Relaxed structures from a DFT study of Mo on Ge's site in GeSe2 (I-42d)

They can include metastable forms and reference structures, such as a clean host or a free molecule. Learned potentials proposed many of the starting structures, and made any amorphous part.

A periodic cell (Ge31MoSe64, charge +2), relaxed in r2SCAN+rVV10:
96
Lattice="0 -11.5864 -9.6418 -11.5864 0 -9.6418 11.5864 0 -9.6418" pbc="T T T"
Se -1.431 -10.099 -25.266
Ge 2.906 -8.693 -24.087
Se -4.34 -10.162 -22.906
Se 1.456 -10.133 -22.894
Se -1.467 -7.234 -22.881
Se -1.448 -10.149 -20.489
Se 4.358 -10.146 -20.503
Se -4.337 -7.227 -20.486
Se 1.459 -7.243 -20.5
Se -1.427 -4.354 -20.49
Se -7.28 -10.135 -20.424
Mo -11.582 -11.585 -19.277
Ge 5.775 -11.583 -19.273
Ge -5.791 -5.796 -19.285
Ge 0.002 -5.821 -19.298
Se 7.241 -10.153 -18.083
Se -10.194 -10.134 -18.08
Se -4.342 -10.131 -18.08
Se 1.442 -10.138 -18.084
Se -7.235 -7.238 -18.074
Se -1.443 -7.228 -18.068
Se 4.362 -7.249 -18.084
Se -4.345 -4.351 -18.079
Se 1.462 -4.311 -18.147
Se -1.378 -1.454 -18.081
Ge -5.797 -8.695 -16.88
Ge -0.001 -8.697 -16.884
Ge 5.812 -8.68 -16.884
Ge -5.782 -2.899 -16.881
Ge 5.78 -2.907 -16.882
Ge 11.536 -8.583 -16.784
Ge 0.059 -3.015 -16.787
Se -7.265 -10.133 -15.685
Se -1.456 -10.133 -15.679
Se 4.352 -10.118 -15.696
Se -4.366 -7.254 -15.66
Se -10.097 -7.207 -15.664
Se 1.418 -7.246 -15.656
Se 7.259 -7.238 -15.682
Se -1.486 -4.387 -15.671
Se -7.217 -4.339 -15.664
Se 4.328 -4.348 -15.686
Se -4.316 -1.461 -15.684
Se 1.432 -1.497 -15.62
Ge -2.893 -8.684 -14.481
Ge 2.918 -8.665 -14.5
Ge 8.666 -8.671 -14.429
Ge -2.897 -2.901 -14.446
Ge 2.925 -2.921 -14.424
Se 1.492 -10.16 -13.309
Se -4.379 -10.092 -13.253
Se -7.244 -7.221 -13.273
Se -4.335 -4.367 -13.27
Se -7.199 -1.494 -13.26
Se -1.449 -1.457 -13.256
Se 4.347 -1.427 -13.264
Se -1.453 -7.271 -13.237
Se 4.352 -7.264 -13.242
Se 1.466 -4.355 -13.234
Se -10.126 -4.312 -13.234
Se 7.24 -4.318 -13.239
Ge 3.011 -11.535 -12.147
Ge -8.685 -5.79 -12.05
Ge 8.586 -0.051 -12.141
Ge -2.894 -5.8 -12.047
Ge 2.907 -5.814 -12.045
Ge 8.68 -5.777 -12.046
Ge -2.888 -0.004 -12.049
Ge 2.893 -0.003 -12.046
Se -4.349 -7.232 -10.851
Se -7.235 -4.355 -10.85
Se -1.454 -4.348 -10.85
Se -4.356 -1.446 -10.866
Se -1.44 -10.204 -10.843
Se 1.43 -7.24 -10.848
Se 4.335 -4.366 -10.838
Se 7.286 -1.453 -10.784
Se -10.133 -1.38 -10.836
Se 1.45 -1.442 -10.846
Ge 0.004 -5.773 -9.652
Ge -5.79 -5.793 -9.639
Ge -5.765 -0.006 -9.634
Ge 0.002 -0.002 -9.643
Se -1.454 -7.279 -8.495
Se 1.445 -4.36 -8.425
Se -4.356 -4.336 -8.443
Se 4.351 -1.456 -8.434
Se -7.234 -1.43 -8.439
Se -1.44 -1.447 -8.437
Ge 0.003 -2.893 -7.241
Se -1.417 -4.342 -6.015
Se -4.352 -1.466 -6.046
Se 1.46 -1.457 -6.035
Ge -2.912 -2.92 -4.856
Ge 2.901 -2.907 -4.842
Se -1.484 -1.425 -3.667

A periodic cell (Ge31MoSe64, atomic moments summing to 1.7 μB), relaxed in r2SCAN+rVV10:
96
Lattice="0 -11.5864 -9.6418 -11.5864 0 -9.6418 11.5864 0 -9.6418" pbc="T T T"
Mo 0.001 -11.584 -28.916
Se -1.432 -10.111 -25.332
Ge -2.884 -8.693 -24.107
Se -4.327 -10.137 -22.905
Se 1.462 -10.127 -22.905
Se -1.455 -7.239 -22.902
Ge 2.891 -11.585 -21.701
Se -7.225 -10.154 -20.501
Se -1.444 -10.149 -20.494
Se 4.329 -10.143 -20.488
Se -4.352 -7.226 -20.502
Se 1.452 -7.232 -20.497
Se -1.442 -4.362 -20.499
Ge -5.778 -11.582 -19.283
Ge 0.002 -11.585 -19.283
Ge 5.779 -11.579 -19.284
Ge 0.001 -5.804 -19.287
Ge 5.794 -5.788 -19.271
Se -10.126 -10.067 -18.096
Se -4.345 -10.13 -18.08
Se 1.443 -10.139 -18.079
Se 7.23 -10.143 -18.079
Se -1.44 -7.253 -18.087
Se -7.236 -7.244 -18.097
Se 4.356 -7.236 -18.069
Se 1.435 -4.359 -18.073
Se -4.346 -4.33 -18.106
Se -1.459 -1.514 -18.094
Ge -5.794 -8.683 -16.886
Ge -0.002 -8.696 -16.875
Ge 5.796 -8.688 -16.875
Ge -11.555 -8.634 -16.844
Ge -0.029 -2.951 -16.848
Se -7.259 -10.102 -15.679
Se -1.457 -10.12 -15.664
Se 4.34 -10.12 -15.677
Se 1.44 -7.258 -15.663
Se 7.245 -7.257 -15.665
Se -4.352 -7.233 -15.689
Se -7.239 -4.347 -15.696
Se 4.338 -4.325 -15.668
Se -4.324 -1.482 -15.681
Se 1.43 -1.474 -15.69
Se -10.139 -7.197 -15.606
Se -1.45 -4.389 -15.614
Ge -2.922 -8.682 -14.473
Ge 2.891 -8.694 -14.46
Ge -8.662 -2.898 -14.473
Ge 2.887 -2.888 -14.464
Ge -8.682 -8.662 -14.448
Ge -2.898 -2.92 -14.45
Se -4.397 -10.129 -13.315
Se 4.335 -7.239 -13.269
Se 1.46 -4.337 -13.25
Se 7.252 -4.337 -13.261
Se -1.458 -1.453 -13.265
Se -7.194 -1.449 -13.312
Se 4.331 -1.442 -13.267
Se 1.469 -10.148 -13.242
Se -1.478 -7.257 -13.248
Se -7.227 -7.235 -13.238
Se -10.106 -4.319 -13.241
Se -4.352 -4.342 -13.233
Ge -2.949 -11.551 -12.091
Ge 2.899 -5.792 -12.059
Ge 8.687 -5.793 -12.062
Ge -8.637 -0.023 -12.088
Ge -2.889 0 -12.059
Ge -8.68 -5.791 -12.047
Ge -2.903 -5.792 -12.043
Se 1.439 -7.219 -10.854
Se 4.343 -4.355 -10.853
Se 1.442 -1.436 -10.856
Se 7.225 -1.419 -10.863
Se -1.51 -10.136 -10.83
Se -4.341 -7.227 -10.827
Se -7.249 -4.354 -10.826
Se -1.453 -4.349 -10.849
Se -10.077 -1.442 -10.834
Se -4.332 -1.436 -10.844
Ge 0.005 -5.772 -9.64
Ge 5.793 -5.789 -9.648
Se -1.426 -7.22 -8.427
Se -4.351 -4.339 -8.431
Se 1.448 -4.325 -8.443
Se -7.227 -1.434 -8.433
Se -1.439 -1.437 -8.429
Se 4.35 -1.443 -8.433
Ge -5.796 -2.895 -7.233
Ge 0.002 -2.888 -7.231
Ge 5.795 -2.9 -7.247
Se -1.448 -4.322 -6.024
Se -4.345 -1.46 -6.032
Se 1.456 -1.463 -6.021
Ge -2.893 -2.884 -4.818
Se -1.473 -1.425 -3.606

A periodic cell (Ge31MoSe64, charge -2, atomic moments summing to 1.7 μB), relaxed in r2SCAN+rVV10:
96
Lattice="0 -11.5864 -9.6418 -11.5864 0 -9.6418 11.5864 0 -9.6418" pbc="T T T"
Se -1.423 -10.102 -25.377
Se -4.307 -10.144 -22.918
Se 1.477 -10.121 -22.948
Se -1.437 -7.258 -22.913
Ge 2.905 -11.563 -21.72
Ge -2.86 -5.808 -21.693
Se -7.226 -10.284 -20.587
Se -1.422 -10.15 -20.5
Se 4.319 -10.125 -20.486
Se -4.329 -7.225 -20.499
Se 1.481 -7.243 -20.509
Se -1.394 -4.38 -20.49
Ge -5.716 -11.564 -19.304
Ge 0.035 -11.563 -19.269
Ge 5.793 -11.556 -19.293
Ge 0.007 -5.855 -19.265
Se -1.283 -1.389 -18.313
Se -10.128 -10.098 -18.143
Se -4.295 -10.101 -18.096
Se 7.202 -10.064 -18.121
Se -7.21 -7.26 -18.149
Se -1.431 -7.342 -18.126
Se -4.324 -4.336 -18.115
Se 1.464 -10.15 -18.037
Se 4.359 -7.185 -18.035
Se 1.433 -4.517 -17.951
Ge -0.011 -2.875 -17.002
Ge -5.77 -8.675 -16.91
Ge 5.73 -8.715 -16.817
Ge 0.066 -8.648 -16.811
Se -7.216 -4.363 -15.766
Se 1.476 -1.46 -15.78
Se -7.245 -10.093 -15.707
Se 1.552 -7.295 -15.657
Se 7.277 -7.26 -15.709
Se -4.32 -7.242 -15.705
Se -1.412 -4.307 -15.705
Se 4.405 -4.306 -15.662
Se -4.329 -1.447 -15.708
Se -1.394 -10.117 -15.636
Se 4.359 -10.087 -15.56
Se -10.141 -7.195 -15.637
Ge -2.893 -8.698 -14.478
Ge 8.71 -8.695 -14.501
Ge -8.673 -8.645 -14.484
Ge -8.625 -2.932 -14.507
Ge -2.875 -2.892 -14.519
Ge 2.896 -2.864 -14.515
Ge 8.751 -2.862 -14.368
Ge 2.739 -8.865 -14.105
Se -4.376 -10.157 -13.366
Se 4.354 -7.101 -13.412
Se -7.208 -1.423 -13.403
Se -7.225 -7.226 -13.253
Se -1.455 -7.221 -13.307
Se 7.289 -4.363 -13.254
Se -10.079 -4.329 -13.263
Se -4.317 -4.314 -13.276
Se 1.486 -4.279 -13.258
Se -1.428 -1.438 -13.321
Se 4.335 -1.413 -13.304
Se 0.92 -10.779 -12.314
Ge -2.885 -5.785 -12.084
Ge 2.975 -5.757 -12.121
Ge -2.851 -0.002 -12.086
Ge -2.938 -11.493 -12.011
Ge -8.657 -5.776 -12.033
Ge -8.69 -0.391 -11.834
Se 1.48 -7.194 -10.93
Se -1.427 -4.339 -10.897
Se 1.446 -1.415 -10.883
Se 7.149 -1.414 -10.936
Se -4.3 -7.226 -10.84
Se -7.199 -4.348 -10.825
Se 4.342 -4.309 -10.821
Se -4.267 -1.439 -10.844
Se -1.781 -10.07 -10.578
Se -9.723 -1.815 -10.302
Mo 0.25 -11.509 -10.016
Ge 0.034 -5.774 -9.701
Ge 5.808 -5.768 -9.678
Ge -5.761 -5.803 -9.621
Se -1.414 -7.174 -8.458
Se 1.446 -4.311 -8.473
Se -4.294 -4.352 -8.436
Se -7.099 -1.402 -8.366
Se -1.42 -1.438 -8.446
Se 4.361 -1.423 -8.441
Ge 0.038 -8.64 -7.274
Ge 5.817 -2.884 -7.282
Ge -5.69 -2.89 -7.196
Ge 0.011 -2.88 -7.23
Se -1.415 -4.302 -5.982
Se -4.266 -1.45 -5.974
Se 1.501 -1.473 -6.045
Se -1.425 -1.405 -3.498

A periodic cell (Ge31MoSe64, charge -3, atomic moments summing to 0.9 μB), relaxed in r2SCAN+rVV10:
96
Lattice="0 -11.5864 -9.6418 -11.5864 0 -9.6418 11.5864 0 -9.6418" pbc="T T T"
Se -1.432 -10.092 -25.357
Ge -2.881 -8.727 -24.124
Se -4.336 -10.133 -22.855
Se 1.498 -10.092 -22.93
Se -1.445 -7.269 -22.901
Ge -2.865 -11.582 -21.702
Ge 2.913 -11.547 -21.707
Ge -2.852 -5.813 -21.684
Se -7.231 -10.304 -20.608
Se -1.423 -10.147 -20.478
Se 4.33 -10.128 -20.454
Se -4.321 -7.22 -20.474
Se 1.484 -7.211 -20.492
Se -1.405 -4.368 -20.476
Ge -5.729 -11.558 -19.303
Ge 0.04 -11.556 -19.251
Ge 5.818 -11.563 -19.277
Ge 0.013 -5.826 -19.244
Se -10.092 -10.205 -18.319
Se -1.28 -1.408 -18.349
Se -7.217 -7.255 -18.151
Se -4.311 -10.088 -18.095
Se 7.24 -10.074 -18.119
Se -1.419 -7.33 -18.113
Se -4.308 -4.332 -18.106
Se 1.467 -10.14 -18.019
Se 4.383 -7.186 -18.026
Se 1.43 -4.499 -17.915
Ge -0.03 -2.847 -16.984
Ge -11.437 -8.654 -16.898
Ge -5.788 -8.671 -16.9
Ge 5.761 -8.721 -16.817
Ge 0.076 -8.633 -16.789
Se -7.213 -4.38 -15.779
Se 1.471 -1.439 -15.753
Se -7.291 -10.058 -15.704
Se 7.276 -7.268 -15.679
Se -4.327 -7.238 -15.706
Se -1.393 -4.304 -15.657
Se 4.399 -4.289 -15.655
Se -4.3 -1.447 -15.705
Se -1.398 -10.105 -15.634
Se 4.382 -10.079 -15.556
Se 1.563 -7.294 -15.625
Se -10.12 -7.098 -15.52
Ge -2.901 -8.691 -14.472
Ge -8.594 -2.933 -14.508
Ge -2.869 -2.894 -14.491
Ge 2.895 -2.845 -14.501
Ge -8.664 -8.571 -14.445
Ge 8.752 -2.859 -14.352
Ge 2.791 -8.849 -14.066
Se -4.378 -10.158 -13.373
Se 4.389 -7.049 -13.41
Se -7.164 -1.425 -13.438
Se -1.459 -7.205 -13.314
Se 7.289 -4.378 -13.254
Se -10.052 -4.315 -13.256
Se -4.326 -4.304 -13.252
Se -1.436 -1.438 -13.282
Se 4.342 -1.409 -13.282
Se -7.179 -7.223 -13.174
Se 1.495 -4.264 -13.233
Se 0.94 -10.821 -12.373
Ge -2.879 -5.775 -12.074
Ge 2.982 -5.749 -12.1
Ge -2.927 -11.478 -11.994
Ge -8.636 -5.753 -12.013
Ge -8.689 -0.434 -11.854
Se 1.489 -7.196 -10.918
Se -1.4 -4.339 -10.91
Se 1.458 -1.403 -10.863
Se 7.159 -1.422 -10.927
Se -4.279 -7.22 -10.821
Se -7.193 -4.323 -10.789
Se 4.343 -4.298 -10.79
Se -4.261 -1.443 -10.807
Se -1.721 -10.056 -10.617
Se -9.73 -1.904 -10.39
Mo 0.271 -11.567 -10.071
Ge 0.021 -5.793 -9.676
Ge 5.813 -5.761 -9.661
Ge -5.748 -5.795 -9.614
Se 1.445 -4.304 -8.483
Se -1.393 -7.161 -8.403
Se -4.292 -4.347 -8.413
Se -7.118 -1.388 -8.368
Se -1.41 -1.436 -8.427
Se 4.383 -1.415 -8.409
Ge 5.835 -2.888 -7.259
Ge -5.702 -2.873 -7.198
Ge 0.018 -2.892 -7.217
Se -1.421 -4.306 -5.974
Se -4.269 -1.452 -5.965
Se 1.509 -1.485 -6.037
Se -1.416 -1.402 -3.495

A periodic cell (Ge31MoSe64, charge -1, atomic moments summing to 0.9 μB), relaxed in r2SCAN+rVV10:
96
Lattice="0 -11.5864 -9.6418 -11.5864 0 -9.6418 11.5864 0 -9.6418" pbc="T T T"
Se -1.419 -10.122 -25.391
Ge 2.884 -8.698 -24.108
Se -4.321 -10.162 -22.942
Se 1.467 -10.196 -22.948
Se -1.482 -7.285 -22.932
Ge -8.644 -11.579 -21.721
Ge 2.905 -5.802 -21.68
Ge 8.694 -11.577 -21.632
Se -7.22 -10.155 -20.48
Se -1.448 -10.156 -20.494
Se 4.263 -10.132 -20.452
Se -4.36 -7.259 -20.503
Se 1.464 -7.282 -20.516
Se -1.421 -4.443 -20.55
Ge 5.737 -11.577 -19.308
Ge 0.006 -5.869 -19.298
Ge 5.804 -5.788 -19.265
Mo 0.103 -0.211 -19.021
Se -1.727 -1.753 -18.588
Se -10.112 -9.895 -18.198
Se 7.206 -10.178 -18.078
Se -4.343 -10.132 -18.076
Se 1.437 -10.15 -18.09
Se -7.226 -7.25 -18.067
Se -1.455 -7.298 -18.1
Se 4.349 -7.243 -18.088
Se -4.361 -4.381 -18.081
Se 1.329 -4.366 -18.048
Ge -0.319 -2.931 -17.085
Ge -5.785 -8.694 -16.858
Ge -0.004 -8.719 -16.872
Ge 5.772 -8.704 -16.89
Ge 5.785 -2.947 -16.824
Se 0.854 -0.912 -16.693
Se -1.457 -10.14 -15.651
Se 4.317 -10.129 -15.681
Se -4.316 -7.255 -15.676
Se 1.42 -7.252 -15.672
Se 7.214 -7.268 -15.681
Se -7.221 -4.342 -15.67
Se -4.321 -1.484 -15.683
Se -7.224 -10.131 -15.647
Se -10.154 -7.186 -15.573
Se -1.429 -4.386 -15.571
Se 4.389 -4.312 -15.566
Ge 2.672 -2.701 -14.774
Ge 2.886 -8.676 -14.467
Ge 8.692 -8.718 -14.53
Ge -8.663 -2.89 -14.471
Ge -2.921 -2.945 -14.45
Ge -2.891 -8.692 -14.435
Se 1.48 -4.377 -13.352
Se 1.467 -10.147 -13.255
Se -7.258 -7.251 -13.256
Se 7.241 -4.365 -13.284
Se -1.466 -1.483 -13.274
Se 4.286 -1.54 -13.276
Se -7.205 -1.438 -13.293
Se -4.319 -10.142 -13.237
Se -1.445 -7.257 -13.223
Se 4.315 -7.277 -13.218
Se -4.356 -4.36 -13.208
Se -10.099 -4.323 -13.244
Ge 8.665 -5.837 -12.093
Ge 2.859 -5.75 -12.097
Ge -2.879 -0.003 -12.072
Ge 2.947 -0.046 -12.109
Ge -2.894 -5.808 -12.023
Se 7.106 -1.424 -10.958
Se 4.367 -4.359 -10.882
Se -1.449 -4.346 -10.853
Se 1.44 -1.45 -10.899
Se -4.359 -7.244 -10.84
Se 1.478 -7.227 -10.809
Se -7.274 -4.361 -10.798
Se -10.072 -1.461 -10.845
Se -4.33 -1.431 -10.847
Se -1.406 -10.303 -10.627
Ge 0.013 -5.776 -9.655
Ge 5.776 -5.804 -9.668
Ge 0.021 -0.022 -9.673
Ge -5.782 -0.015 -9.614
Se -4.342 -4.317 -8.466
Se -1.454 -7.153 -8.402
Se 1.443 -4.319 -8.447
Se -7.214 -1.454 -8.4
Se 4.339 -1.465 -8.437
Se -1.426 -1.434 -8.43
Ge 5.801 -2.903 -7.253
Ge 0.022 -8.582 -7.23
Ge 0.005 -2.89 -7.226
Se -4.306 -1.46 -6.061
Se -1.432 -4.314 -5.994
Se 1.451 -1.454 -6.009
Ge -2.898 -2.876 -4.806
Se -1.463 -1.455 -3.565

A periodic cell (Ge31MoSe64, charge +1, atomic moments summing to 0.9 μB), relaxed in r2SCAN+rVV10:
96
Lattice="0 -11.5864 -9.6418 -11.5864 0 -9.6418 11.5864 0 -9.6418" pbc="T T T"
Se -1.434 -10.091 -25.274
Se -4.339 -10.144 -22.901
Se 1.457 -10.136 -22.904
Se -1.466 -7.228 -22.882
Se 4.351 -10.151 -20.496
Se -7.251 -10.137 -20.452
Se -1.449 -10.149 -20.492
Se -4.343 -7.231 -20.487
Se 1.456 -7.244 -20.503
Se -1.432 -4.346 -20.491
Ge 0.003 -5.814 -19.302
Se 7.243 -10.153 -18.081
Se -4.349 -10.132 -18.074
Se 1.437 -10.139 -18.078
Se -7.233 -7.243 -18.083
Se -1.434 -7.234 -18.071
Se 4.36 -7.244 -18.082
Se -4.352 -4.343 -18.086
Se 1.452 -4.343 -18.12
Se -10.185 -10.157 -18.034
Se -1.396 -1.437 -18.033
Ge -5.799 -8.692 -16.875
Ge 0 -8.694 -16.87
Ge 5.809 -8.684 -16.886
Ge -5.785 -2.898 -16.874
Ge 5.776 -2.903 -16.887
Ge 11.561 -8.603 -16.816
Ge 0.03 -2.993 -16.816
Se -7.265 -10.126 -15.679
Se -1.454 -10.133 -15.667
Se 4.355 -10.123 -15.693
Se -4.357 -7.249 -15.67
Se 1.439 -7.245 -15.666
Se 7.244 -7.243 -15.673
Se -7.229 -4.341 -15.672
Se 4.341 -4.346 -15.677
Se -4.321 -1.466 -15.674
Se -10.128 -7.199 -15.636
Se -1.458 -4.397 -15.641
Se 1.433 -1.5 -15.63
Ge -8.69 -8.68 -14.456
Ge -2.909 -8.693 -14.473
Ge 2.92 -8.673 -14.493
Ge -2.891 -2.913 -14.457
Ge 8.666 -2.912 -14.491
Ge 8.675 -8.668 -14.437
Ge 2.913 -2.922 -14.438
Se 1.499 -10.152 -13.299
Se -4.392 -10.12 -13.283
Se -7.247 -7.232 -13.261
Se 4.343 -7.244 -13.254
Se -4.337 -4.356 -13.259
Se 7.242 -4.34 -13.25
Se -7.196 -1.463 -13.286
Se -1.455 -1.452 -13.265
Se 4.338 -1.444 -13.26
Se -1.467 -7.265 -13.248
Se 1.466 -4.358 -13.236
Se -10.118 -4.32 -13.247
Ge 2.985 -11.561 -12.112
Ge -2.893 -0.002 -12.055
Ge 2.893 -0.003 -12.053
Ge 8.601 -0.025 -12.113
Ge -8.687 -5.79 -12.05
Ge -2.898 -5.799 -12.047
Ge 2.903 -5.81 -12.037
Ge 8.682 -5.78 -12.04
Se -1.428 -10.189 -10.893
Se -1.455 -4.347 -10.854
Se -10.16 -1.397 -10.895
Se -4.354 -1.438 -10.86
Se 1.447 -1.441 -10.851
Se -4.344 -7.235 -10.843
Se 1.431 -7.246 -10.848
Se -7.242 -4.354 -10.843
Se 4.339 -4.359 -10.839
Se 7.249 -1.448 -10.812
Ge -0.001 -5.778 -9.655
Ge -5.792 -5.794 -9.642
Ge 5.794 -5.794 -9.645
Ge -5.777 -0.001 -9.632
Ge 0 -0.001 -9.644
Ge 5.778 -0.001 -9.629
Mo 11.586 -0.001 -9.64
Se -1.45 -7.247 -8.472
Se 1.435 -4.353 -8.428
Se -4.361 -4.34 -8.443
Se 4.349 -1.454 -8.426
Se -7.245 -1.432 -8.439
Se -1.437 -1.447 -8.433
Ge 0 -2.895 -7.228
Se -1.444 -4.341 -6.025
Se -4.36 -1.464 -6.047
Se 1.452 -1.456 -6.022
Ge 2.912 -2.896 -4.833
Se -1.497 -1.431 -3.659

A periodic cell (Ge15MoSe32, charge -1, atomic moments summing to 0.9 μB), relaxed in r2SCAN+rVV10:
48
Lattice="-11.5864 0 0 0 -11.5864 0 -5.7932 -5.7932 9.6418" pbc="T T T"
Mo -11.587 -11.586 0.008
Ge -5.775 -11.566 0.009
Ge -5.789 -5.785 0
Se -10.099 -10.104 1.17
Se -7.22 -7.249 1.201
Se -1.421 -7.202 1.235
Se -10.152 -4.349 1.204
Se -4.357 -4.322 1.195
Se -1.477 -1.497 1.179
Se -7.22 -1.422 1.223
Se -4.343 -10.142 1.253
Ge -5.782 -8.679 2.436
Ge -11.502 -8.631 2.425
Ge -11.652 -2.95 2.416
Ge -5.791 -2.882 2.426
Se -10.146 -13.058 3.549
Se -4.319 -13.055 3.63
Se -13.002 -10.111 3.579
Se -4.322 -7.243 3.625
Se -7.226 -4.326 3.636
Se -7.233 -10.099 3.656
Se -10.094 -7.162 3.683
Se -13.038 -4.404 3.691
Ge -8.716 -14.463 4.8
Ge -14.433 -8.696 4.798
Ge -8.671 -8.63 4.849
Ge -14.481 -2.933 4.845
Se -12.963 -7.25 5.936
Se -13.039 -13.029 6.014
Se -7.261 -13.034 6.014
Se -10.114 -10.118 6.02
Se -4.309 -10.129 6.012
Se -10.179 -4.295 5.983
Se -7.261 -7.203 6.089
Se -4.299 -4.356 6.09
Ge -14.481 -11.592 7.224
Ge -8.682 -11.572 7.225
Ge -14.403 -5.859 7.239
Ge -8.722 -5.697 7.243
Se -13.001 -15.928 8.441
Se -15.943 -13.031 8.414
Se -10.124 -13.013 8.444
Se -13.046 -10.148 8.446
Se -7.226 -10.138 8.423
Se -15.908 -7.255 8.438
Se -10.151 -7.206 8.418
Se -7.29 -15.874 8.52
Ge -17.374 -11.584 9.638

A periodic cell (Ge31MoSe64, charge -1, atomic moments summing to 0.8 μB), relaxed in r2SCAN+rVV10:
96
Lattice="0 -11.5864 -9.6418 -11.5864 0 -9.6418 11.5864 0 -9.6418" pbc="T T T"
Se -1.424 -10.09 -25.341
Ge -2.877 -8.698 -24.112
Se -4.328 -10.13 -22.895
Se 1.475 -10.128 -22.912
Se -1.458 -7.238 -22.897
Se -7.196 -10.156 -20.522
Se -1.441 -10.152 -20.496
Se 4.321 -10.15 -20.468
Se -4.344 -7.232 -20.498
Se 1.452 -7.237 -20.51
Se -1.435 -4.361 -20.487
Ge -5.776 -11.578 -19.285
Ge 0.013 -5.807 -19.283
Ge 5.796 -5.792 -19.271
Se -10.121 -10.095 -18.111
Se -4.349 -10.134 -18.062
Se 1.437 -10.142 -18.07
Se 7.23 -10.15 -18.08
Se -1.431 -7.265 -18.096
Se -7.236 -7.246 -18.109
Se 4.361 -7.242 -18.067
Se -4.344 -4.335 -18.112
Se -1.457 -1.499 -18.11
Se 1.432 -4.387 -18.044
Ge -5.8 -8.678 -16.882
Ge 0 -8.693 -16.86
Ge 5.802 -8.695 -16.869
Ge -11.504 -8.625 -16.856
Ge -0.075 -2.967 -16.854
Ge -5.779 -2.908 -16.88
Ge 5.787 -2.892 -16.871
Se -7.264 -10.102 -15.681
Se -1.456 -10.117 -15.652
Se 4.349 -10.128 -15.672
Se 1.455 -7.252 -15.669
Se 7.246 -7.256 -15.661
Se -4.338 -7.226 -15.714
Se -7.242 -4.357 -15.711
Se 4.344 -4.332 -15.665
Se -4.318 -1.486 -15.675
Se 1.429 -1.499 -15.698
Se -10.139 -7.161 -15.555
Se -1.444 -4.433 -15.558
Ge -2.937 -8.682 -14.472
Ge 2.894 -8.703 -14.458
Ge -8.677 -8.647 -14.452
Ge -8.643 -2.902 -14.469
Ge -2.899 -2.942 -14.453
Ge 2.883 -2.89 -14.47
Se -4.423 -10.135 -13.359
Se -7.156 -1.447 -13.36
Se 4.333 -7.24 -13.264
Se 7.257 -4.343 -13.26
Se -1.467 -1.458 -13.273
Se 4.333 -1.456 -13.254
Se 1.503 -10.152 -13.225
Se -1.486 -7.267 -13.24
Se -7.222 -7.246 -13.213
Se -10.094 -4.321 -13.241
Se -4.355 -4.338 -13.209
Se 1.464 -4.345 -13.249
Ge -2.959 -11.508 -12.065
Ge 8.695 -5.79 -12.053
Ge -8.62 -0.074 -12.066
Ge -2.889 -0.003 -12.062
Ge 2.896 0.001 -12.059
Ge -8.671 -5.787 -12.039
Ge -2.907 -5.801 -12.037
Ge 2.896 -5.799 -12.05
Se -1.448 -4.352 -10.859
Se 4.344 -4.355 -10.85
Se 1.445 -1.437 -10.854
Se 7.203 -1.428 -10.882
Se -1.492 -10.125 -10.812
Se -4.336 -7.237 -10.813
Se 1.44 -7.227 -10.842
Se -7.246 -4.348 -10.813
Se -10.094 -1.455 -10.819
Se -4.319 -1.436 -10.832
Ge 5.797 -5.793 -9.653
Ge -0.004 -5.78 -9.635
Ge 0.004 0 -9.641
Ge 5.784 -0.008 -9.643
Se 1.438 -4.318 -8.45
Se -1.425 -7.197 -8.395
Se -4.356 -4.341 -8.428
Se -7.226 -1.433 -8.436
Se -1.43 -1.441 -8.424
Se 4.357 -1.446 -8.413
Ge 0.005 -2.892 -7.215
Se -1.454 -4.333 -6.029
Se -4.347 -1.46 -6.028
Se 1.459 -1.468 -6.004
Ge -2.888 -2.882 -4.814
Se -1.499 -1.427 -3.589
Mo 0 0.001 0.002

A periodic cell (Ge15MoSe32, charge -1, atomic moments summing to 2.5 μB), relaxed in r2SCAN+rVV10:
48
Lattice="-11.5864 0 0 0 -11.5864 0 -5.7932 -5.7932 9.6418" pbc="T T T"
Ge -5.771 -11.571 0.026
Ge -5.783 -5.789 0.004
Se -10.145 -10.136 1.129
Se -1.435 -1.396 1.145
Se -7.227 -7.242 1.207
Se -1.416 -7.21 1.237
Se -10.162 -4.351 1.221
Se -4.34 -4.329 1.195
Se -7.202 -1.432 1.245
Se -4.352 -10.133 1.268
Ge -11.511 -8.676 2.391
Ge -5.801 -8.681 2.448
Ge -11.665 -2.894 2.375
Ge -5.766 -2.892 2.437
Se -10.141 -13.032 3.518
Se -13.006 -10.131 3.555
Se -4.326 -7.25 3.627
Se -13.063 -4.364 3.648
Se -7.232 -4.324 3.623
Se -4.328 -13.074 3.688
Se -7.256 -10.089 3.685
Se -10.119 -7.209 3.666
Ge -8.723 -14.448 4.769
Ge -14.422 -8.699 4.788
Ge -8.667 -8.618 4.891
Ge -14.493 -2.952 4.894
Se -12.956 -7.242 5.927
Se -10.191 -4.314 5.912
Se -7.275 -13.022 5.996
Se -4.293 -10.134 5.997
Se -13.034 -13.063 6.062
Se -10.118 -10.094 6.069
Se -7.253 -7.142 6.11
Se -4.315 -4.425 6.129
Ge -14.471 -11.587 7.232
Ge -8.687 -11.579 7.235
Ge -8.74 -5.638 7.246
Ge -14.408 -5.918 7.262
Se -12.992 -15.969 8.416
Se -15.936 -13.026 8.414
Se -7.215 -10.148 8.419
Se -10.146 -7.177 8.403
Se -10.109 -13.025 8.465
Se -13.042 -10.144 8.459
Se -7.489 -15.736 8.566
Se -15.653 -7.396 8.59
Mo -5.79 -5.776 9.407
Ge -17.367 -11.586 9.639
